Relaxed structures: Ti2Al2Hf2C5

In Ti2Al2Hf2C5, one C atom in 15 (5-fold site) was replaced by B, O or Si. All runs used one cell of 33 atoms, in which the atoms and the lattice relaxed.

Ti2Al2Hf2C5 (R-3m), relaxed in r2SCAN:
{"group": "R-3m", "cell": {"a": 3.339, "c": 41.434}, "sites": [["Al", "6c", 0, 0, 0.3108], ["C", "3b", 0, 0, 0.5], ["C", "6c", 0, 0, 0.233], ["C", "6c", 0, 0, 0.363], ["Hf", "6c", 0, 0, 0.136], ["Ti", "6c", 0, 0, 0.4116]]}

Ti2Al2Hf2C5 (R-3m), relaxed in PBEsol:
{"group": "R-3m", "cell": {"a": 3.327, "c": 41.138}, "sites": [["Al", "6c", 0, 0, 0.3104], ["C", "3b", 0, 0, 0.5], ["C", "6c", 0, 0, 0.2326], ["C", "6c", 0, 0, 0.3631], ["Hf", "6c", 0, 0, 0.136], ["Ti", "6c", 0, 0, 0.4117]]}

Ti2Al2Hf2C5 (R-3m), relaxed in HSE06:
{"group": "R-3m", "cell": {"a": 3.335, "c": 41.293}, "sites": [["Al", "6c", 0, 0, 0.3107], ["C", "3b", 0, 0, 0.5], ["C", "6c", 0, 0, 0.2335], ["C", "6c", 0, 0, 0.3631], ["Hf", "6c", 0, 0, 0.136], ["Ti", "6c", 0, 0, 0.4114]]}

Ti2Al2Hf2C5 (R-3m), relaxed in HSE03:
{"group": "R-3m", "cell": {"a": 3.336, "c": 41.321}, "sites": [["Al", "6c", 0, 0, 0.3107], ["C", "3b", 0, 0, 0.5], ["C", "6c", 0, 0, 0.2334], ["C", "6c", 0, 0, 0.3631], ["Hf", "6c", 0, 0, 0.136], ["Ti", "6c", 0, 0, 0.4114]]}

B substituting for C (5-fold site) in Ti2Al2Hf2C5 (R-3m), 1 in 15, relaxed in r2SCAN:
33
Lattice="0 5.8081 -0.0001 5.0299 2.904 -0.0001 -1.6764 -0.9679 -13.8364" pbc="T T T"
Al 0 0 -12.895
Al 1.677 2.904 -12.906
Al 3.353 5.808 -12.895
C -0.017 3.882 -12.578
C 3.37 3.882 -12.578
C 1.677 6.757 -12.578
Ti 1.677 0.975 -10.587
Ti 0.006 3.869 -10.587
Ti 3.348 3.869 -10.588
C 0 0 -9.666
C 3.353 5.808 -9.666
C 1.677 2.904 -9.647
Hf 0.001 1.937 -8.194
Hf 3.352 1.937 -8.194
Hf 1.677 4.838 -8.194
C 1.677 0.968 -6.92
C 0 3.872 -6.92
C 3.354 3.872 -6.918
Hf 1.673 2.902 -5.647
Hf 0.004 5.806 -5.649
Hf 3.353 5.813 -5.649
C 0.022 1.949 -4.185
C 1.656 4.852 -4.186
C 3.353 7.72 -4.186
Ti 3.354 3.872 -3.277
Ti 1.677 0.968 -3.231
Ti 0 3.872 -3.231
B 3.353 3.872 -1.268
C 1.677 0.968 -1.224
C 0 3.872 -1.224
Al 0.035 1.956 -0.945
Al 1.642 4.86 -0.945
Al 3.353 7.704 -0.945

B substituting for C (5-fold site) in Ti2Al2Hf2C5 (R-3m), 1 in 15, relaxed in PBEsol:
33
Lattice="0.0001 5.7857 0 5.0106 2.8929 0 -1.6703 -0.9643 -13.7402" pbc="T T T"
Al 0 0 -12.792
Al 1.67 2.893 -12.792
Al 3.341 5.786 -12.792
C -0.017 3.867 -12.487
C 3.358 3.867 -12.488
C 1.67 6.73 -12.487
Ti 1.67 0.972 -10.506
Ti 0.007 3.853 -10.506
Ti 3.334 3.853 -10.506
C 0 0 -9.586
C 1.67 2.893 -9.566
C 3.34 5.786 -9.586
Hf 0.001 1.929 -8.136
Hf 3.339 1.929 -8.136
Hf 1.67 4.82 -8.136
C 1.67 0.964 -6.873
C 0 3.857 -6.873
C 3.341 3.857 -6.871
Hf 1.667 2.891 -5.608
Hf 0.004 5.784 -5.609
Hf 3.34 5.79 -5.609
C 0.018 1.939 -4.169
C 1.652 4.831 -4.169
C 3.34 7.694 -4.169
Ti 3.34 3.857 -3.265
Ti 1.67 0.964 -3.218
Ti 0 3.857 -3.218
B 3.341 3.857 -1.255
C 1.67 0.964 -1.223
C 0 3.857 -1.223
Al 0.037 1.95 -0.953
Al 1.633 4.843 -0.952
Al 3.341 7.672 -0.952

B substituting for C (5-fold site) in Ti2Al2Hf2C5 (R-3m), 1 in 15, relaxed in HSE06:
33
Lattice="-0.0001 5.8001 -0.0001 5.0229 2.9 -0.0001 -1.6741 -0.9665 -13.7923" pbc="T T T"
Al 0 0 -12.851
Al 1.674 2.9 -12.862
Al 3.349 5.8 -12.852
C -0.017 3.877 -12.533
C 3.366 3.877 -12.533
C 1.674 6.747 -12.533
Ti 1.674 0.973 -10.559
Ti 0.006 3.863 -10.559
Ti 3.343 3.864 -10.56
C 0 0 -9.655
C 3.348 5.8 -9.655
C 1.674 2.9 -9.636
Hf 0.001 1.934 -8.17
Hf 3.347 1.934 -8.17
Hf 1.674 4.832 -8.17
C 1.674 0.966 -6.897
C 0 3.867 -6.897
C 3.349 3.867 -6.895
Hf 1.671 2.898 -5.628
Hf 0.004 5.798 -5.63
Hf 3.349 5.804 -5.63
C 0.023 1.947 -4.151
C 1.652 4.846 -4.151
C 3.348 7.708 -4.151
Ti 3.349 3.867 -3.258
Ti 1.675 0.966 -3.215
Ti 0 3.867 -3.215
B 3.349 3.867 -1.265
C 1.674 0.967 -1.227
C 0 3.867 -1.227
Al 0.034 1.953 -0.947
Al 1.64 4.853 -0.947
Al 3.349 7.694 -0.947

B substituting for C (5-fold site) in Ti2Al2Hf2C5 (R-3m), 1 in 15, relaxed in HSE03:
33
Lattice="-0.0001 5.8024 0 5.0249 2.9011 -0.0001 -1.6748 -0.9669 -13.8004" pbc="T T T"
Al 0 0 -12.859
Al 1.675 2.901 -12.869
Al 3.35 5.802 -12.859
C -0.017 3.879 -12.54
C 3.368 3.879 -12.541
C 1.675 6.749 -12.54
Ti 1.675 0.974 -10.565
Ti 0.006 3.865 -10.565
Ti 3.345 3.865 -10.566
C 0 0 -9.658
C 3.35 5.802 -9.658
C 1.675 2.901 -9.64
Hf 0.001 1.935 -8.174
Hf 3.349 1.935 -8.175
Hf 1.675 4.834 -8.175
C 1.675 0.967 -6.901
C 0 3.868 -6.901
C 3.35 3.868 -6.9
Hf 1.671 2.899 -5.631
Hf 0.004 5.8 -5.633
Hf 3.35 5.807 -5.633
C 0.023 1.947 -4.156
C 1.653 4.848 -4.156
C 3.35 7.711 -4.156
Ti 3.35 3.868 -3.261
Ti 1.675 0.967 -3.217
Ti 0 3.869 -3.217
B 3.35 3.868 -1.265
C 1.675 0.967 -1.227
C 0 3.868 -1.227
Al 0.035 1.954 -0.948
Al 1.64 4.855 -0.947
Al 3.35 7.696 -0.947

O substituting for C (5-fold site) in Ti2Al2Hf2C5 (R-3m), 1 in 15, relaxed in r2SCAN:
33
Lattice="0.0003 5.7345 0 4.9667 2.8675 0 -1.6556 -0.9559 -14.0151" pbc="T T T"
Al 0 0 -13.054
Al 3.311 5.735 -13.054
C 1.656 0.976 -12.81
C 0.018 3.813 -12.81
C 3.295 3.814 -12.809
Al 1.656 2.868 -12.612
Ti -0.041 3.846 -10.701
Ti 3.352 3.846 -10.702
Ti 1.656 6.643 -10.701
C 1.654 2.866 -9.872
C 0.002 5.734 -9.769
C 3.311 5.736 -9.769
Hf -0.001 1.911 -8.302
Hf 3.311 1.912 -8.302
Hf 1.656 4.779 -8.302
C -0.002 3.825 -7.03
C 3.314 3.825 -7.038
C 1.656 6.687 -7.03
Hf 1.651 2.865 -5.762
Hf 0.006 5.732 -5.754
Hf 3.312 5.741 -5.754
C -0.015 1.903 -4.266
C 3.312 1.928 -4.267
C 1.671 4.771 -4.267
Ti 3.309 3.822 -3.411
Ti 1.656 0.957 -3.329
Ti 0.002 3.822 -3.329
C 1.655 0.956 -1.259
C 0 3.823 -1.259
O 3.311 3.823 -1.322
Al -0.028 1.895 -0.868
Al 3.311 1.943 -0.869
Al 1.683 4.763 -0.869

O substituting for C (5-fold site) in Ti2Al2Hf2C5 (R-3m), 1 in 15, relaxed in PBEsol:
33
Lattice="0.0003 5.7133 0 4.9483 2.8569 0 -1.6494 -0.9523 -13.9103" pbc="T T T"
Al 0 0 -12.94
Al 3.299 5.714 -12.94
C 1.649 0.972 -12.706
C 0.017 3.799 -12.706
C 3.282 3.799 -12.705
Al 1.65 2.857 -12.492
Ti -0.043 3.834 -10.618
Ti 3.342 3.834 -10.618
Ti 1.65 6.616 -10.618
C 1.648 2.856 -9.783
C 0.002 5.712 -9.685
C 3.299 5.715 -9.685
Hf 0.002 1.906 -8.242
Hf 3.296 1.907 -8.242
Hf 1.65 4.758 -8.242
C -0.003 3.811 -6.979
C 3.302 3.811 -6.985
C 1.65 6.662 -6.979
Hf 1.645 2.854 -5.719
Hf 0.005 5.711 -5.713
Hf 3.299 5.719 -5.713
C -0.014 1.896 -4.248
C 3.299 1.92 -4.249
C 1.663 4.754 -4.249
Ti 3.298 3.808 -3.389
Ti 1.65 0.954 -3.309
Ti 0.001 3.808 -3.309
C 1.649 0.952 -1.257
C 0 3.808 -1.257
O 3.299 3.809 -1.326
Al -0.032 1.886 -0.871
Al 3.299 1.941 -0.872
Al 1.681 4.743 -0.872

O substituting for C (5-fold site) in Ti2Al2Hf2C5 (R-3m), 1 in 15, relaxed in HSE06:
33
Lattice="0.0008 5.7235 0 4.9579 2.8624 0 -1.6526 -0.9541 -13.9779" pbc="T T T"
Al 0.001 0 -13.016
Al 3.306 5.725 -13.016
C 1.653 0.974 -12.772
C 0.018 3.806 -12.772
C 3.291 3.808 -12.771
Al 1.655 2.863 -12.566
Ti -0.044 3.841 -10.679
Ti 3.349 3.841 -10.678
Ti 1.653 6.626 -10.679
C 1.651 2.861 -9.884
C 0.003 5.723 -9.757
C 3.306 5.726 -9.757
Hf -0.003 1.906 -8.283
Hf 1.653 4.774 -8.282
Hf 3.309 7.63 -8.282
C -0.001 3.817 -7.013
C 3.307 3.817 -7.02
C 1.654 6.675 -7.013
Hf 1.648 2.859 -5.746
Hf 0.006 5.721 -5.735
Hf 3.306 5.73 -5.735
C -0.018 1.897 -4.237
C 3.306 1.928 -4.238
C 1.67 4.761 -4.238
Ti 3.302 3.814 -3.394
Ti 1.653 0.958 -3.314
Ti 0.004 3.814 -3.314
C 1.651 0.953 -1.262
C -0.001 3.814 -1.262
O 3.304 3.815 -1.326
Al -0.03 1.89 -0.863
Al 3.304 1.941 -0.865
Al 1.681 4.752 -0.865

O substituting for C (5-fold site) in Ti2Al2Hf2C5 (R-3m), 1 in 15, relaxed in HSE03:
33
Lattice="0.0005 5.7263 0 4.9598 2.8636 0 -1.6533 -0.9545 -13.984" pbc="T T T"
Al 0.001 0 -13.022
Al 3.307 5.727 -13.022
C 1.654 0.974 -12.778
C 0.018 3.808 -12.778
C 3.291 3.809 -12.777
Al 1.655 2.864 -12.574
Ti -0.044 3.842 -10.684
Ti 3.35 3.843 -10.684
Ti 1.653 6.63 -10.684
C 1.652 2.862 -9.882
C 0.002 5.725 -9.762
C 3.307 5.728 -9.762
Hf -0.003 1.907 -8.286
Hf 1.654 4.775 -8.286
Hf 3.309 7.634 -8.286
C -0.002 3.819 -7.016
C 3.309 3.819 -7.023
C 1.654 6.678 -7.016
Hf 1.648 2.86 -5.748
Hf 0.006 5.723 -5.738
Hf 3.307 5.733 -5.738
C -0.018 1.898 -4.24
C 3.308 1.928 -4.241
C 1.671 4.763 -4.241
Ti 3.304 3.816 -3.396
Ti 1.654 0.957 -3.315
Ti 0.003 3.816 -3.315
C 1.652 0.954 -1.262
C -0.001 3.817 -1.262
O 3.306 3.817 -1.325
Al -0.03 1.892 -0.864
Al 3.306 1.942 -0.865
Al 1.682 4.755 -0.865

Si substituting for C (5-fold site) in Ti2Al2Hf2C5 (R-3m), 1 in 15, relaxed in r2SCAN (doubtful: the cells may differ in a second way, such as a distortion that only some of them made, so their differences needn't come from the stated change):
{"group": "P31m", "cell": {"a": 5.716, "c": 14.223}, "sites": [["Al", "1a", 0, 0, 0.937], ["Al", "2b", "1/3", "2/3", 0.8979], ["Al", "3c", 0, 0.5986, 0.054], ["C", "1a", 0, 0, 0.692], ["C", "2b", "1/3", "2/3", 0.1281], ["C", "2b", "1/3", "2/3", 0.697], ["C", "3c", 0, 0.3315, 0.3103], ["C", "3c", 0, 0.6622, 0.9122], ["C", "3c", 0, 0.6672, 0.5008], ["Hf", "1a", 0, 0, 0.4063], ["Hf", "2b", "1/3", "2/3", 0.4093], ["Hf", "3c", 0, 0.3324, 0.5903], ["Si", "1a", 0, 0, 0.1162], ["Ti", "3c", 0, 0.6487, 0.2344], ["Ti", "3c", 0, 0.6728, 0.7593]]}

Si substituting for C (5-fold site) in Ti2Al2Hf2C5 (R-3m), 1 in 15, relaxed in PBEsol (doubtful: the cells may differ in a second way, such as a distortion that only some of them made, so their differences needn't come from the stated change):
{"group": "P31m", "cell": {"a": 5.681, "c": 14.141}, "sites": [["Al", "1a", 0, 0, 0.0637], ["Al", "2b", "1/3", "2/3", 0.1053], ["Al", "3c", 0, 0.5914, 0.9465], ["C", "1a", 0, 0, 0.3092], ["C", "2b", "1/3", "2/3", 0.3038], ["C", "2b", "1/3", "2/3", 0.8687], ["C", "3c", 0, 0.3311, 0.6892], ["C", "3c", 0, 0.6621, 0.0882], ["C", "3c", 0, 0.6674, 0.4992], ["Hf", "1a", 0, 0, 0.5932], ["Hf", "2b", "1/3", "2/3", 0.5903], ["Hf", "3c", 0, 0.3329, 0.4095], ["Si", "1a", 0, 0, 0.8833], ["Ti", "3c", 0, 0.6472, 0.7647], ["Ti", "3c", 0, 0.674, 0.2408]]}

Si substituting for C (5-fold site) in Ti2Al2Hf2C5 (R-3m), 1 in 15, relaxed in HSE06 (doubtful: the cells may differ in a second way, such as a distortion that only some of them made, so their differences needn't come from the stated change):
{"group": "P31m", "cell": {"a": 5.702, "c": 14.183}, "sites": [["Al", "1a", 0, 0, 0.0631], ["Al", "2b", "1/3", "2/3", 0.1032], ["Al", "3c", 0, 0.4028, 0.9461], ["C", "1a", 0, 0, 0.3074], ["C", "2b", "1/3", "2/3", 0.3005], ["C", "2b", "1/3", "2/3", 0.8711], ["C", "3c", 0, 0.3327, 0.4992], ["C", "3c", 0, 0.3379, 0.0882], ["C", "3c", 0, 0.6687, 0.6908], ["Hf", "1a", 0, 0, 0.5941], ["Hf", "2b", "1/3", "2/3", 0.5908], ["Hf", "3c", 0, 0.668, 0.4095], ["Si", "1a", 0, 0, 0.8836], ["Ti", "3c", 0, 0.326, 0.2403], ["Ti", "3c", 0, 0.3524, 0.7662]]}

Si substituting for C (5-fold site) in Ti2Al2Hf2C5 (R-3m), 1 in 15, relaxed in HSE03 (doubtful: the cells may differ in a second way, such as a distortion that only some of them made, so their differences needn't come from the stated change):
{"group": "P31m", "cell": {"a": 5.704, "c": 14.193}, "sites": [["Al", "1a", 0, 0, 0.9368], ["Al", "2b", "1/3", "2/3", 0.8968], ["Al", "3c", 0, 0.4032, 0.0539], ["C", "1a", 0, 0, 0.6926], ["C", "2b", "1/3", "2/3", 0.129], ["C", "2b", "1/3", "2/3", 0.6992], ["C", "3c", 0, 0.3327, 0.5008], ["C", "3c", 0, 0.3379, 0.9118], ["C", "3c", 0, 0.6687, 0.3093], ["Hf", "1a", 0, 0, 0.406], ["Hf", "2b", "1/3", "2/3", 0.4092], ["Hf", "3c", 0, 0.6679, 0.5905], ["Si", "1a", 0, 0, 0.1164], ["Ti", "3c", 0, 0.3261, 0.7597], ["Ti", "3c", 0, 0.3526, 0.2339]]}
